Computed properties of MnW3V8 (P-4m2)

This crystal was built from WCr2 (Fd-3m) by replacing Cr by V, then replacing 25% of the W by Mn in an ordered pattern.

Method
Structure relaxed by r2SCAN in our DFT code. Relaxed separately: PBEsol (our DFT code) and the machine-learned potential SevenNet-0.

Computing times, on virtual CPUs of a shared AMD EPYC server
Method | k-points | One run
r2SCAN (our DFT code) | 7×7×5 | 2.5 min on 1 CPU
PBEsol (our DFT code) | 7×7×5 | 1.7 min on 1 CPU
SCAN (VASP) | 7×7×5 | not given
SevenNet-0 | n/a | under 1 s on 1 CPU
PBEsol+DMFT (w2dynamics) | 8×8×6 | not given
One run is the wall time to compute the 12-atom cell from scratch, at fixed geometry with those k-points, plus any analysis of its bands, orbitals and charges, which differs between methods. DMFT's k-points and times are for primitive cells, which can have fewer atoms, and one run covers its bands and all the iterations of its loop.

r2SCAN tends to overstate a metal's moments. The formation energy's elemental references include antiferromagnetic fcc Mn. Bulk MnW3V8 was computed with parallel spins. At its relaxed geometry under PBEsol, the lower of two antiparallel starts ends within 15 meV per magnetic atom, so the true order is left open. That test may not hold for r2SCAN, which finds much larger moments.

Structure
data_MnW3V8
_symmetry_space_group_name_H-M 'P-4m2'
_symmetry_Int_Tables_number 115
_cell_length_a 4.901
_cell_length_b 4.901
_cell_length_c 6.98
_cell_angle_alpha 90
_cell_angle_beta 90
_cell_angle_gamma 90
loop_
_atom_site_label
_atom_site_fract_x
_atom_site_fract_y
_atom_site_fract_z
V1 0.2507 0.5 0.3719
V2 0 0.2482 0.1223
Mn1 0.5 0.5 0
W1 0 0 0.5
W2 0.5 0 0.2556

Properties
Formation energy (eV/atom): r2SCAN gives 0.027, PBEsol gives 0.046, SevenNet-0 gives −0.038
Spin moment per atom (μB): r2SCAN gives 0.20, PBEsol gives 0.16
Volume per atom (Å³): r2SCAN gives 13.97, PBEsol gives 13.58, SevenNet-0 gives 13.99
Bulk modulus (GPa): PBEsol gives 223, SevenNet-0 gives 214

It has no band gap in r2SCAN, and the states at the Fermi level are mainly V d and W d. OFR2 in the program VASP has no result, as it failed a test of convergence. Dynamical mean-field theory (PBEsol+DMFT in w2dynamics; U = 6 eV and J = 0.76 eV on Mn d; U = 4.9 eV and J = 0.64 eV on V d) describes the paramagnet at 600 K. Such results depend on U and J. The paramagnet is a metal whose carriers scatter strongly off the large moments of Mn, so no mass enhancement is given. It has unscreened d moments of up to 2.3 μB.

Stability
At 0 K, r2SCAN finds no imaginary vibration at the zone centre, though SevenNet-0 finds it unstable, with imaginary vibration in a supercell of 48 atoms (down to 28i cm⁻¹). In r2SCAN it is unstable against its elements.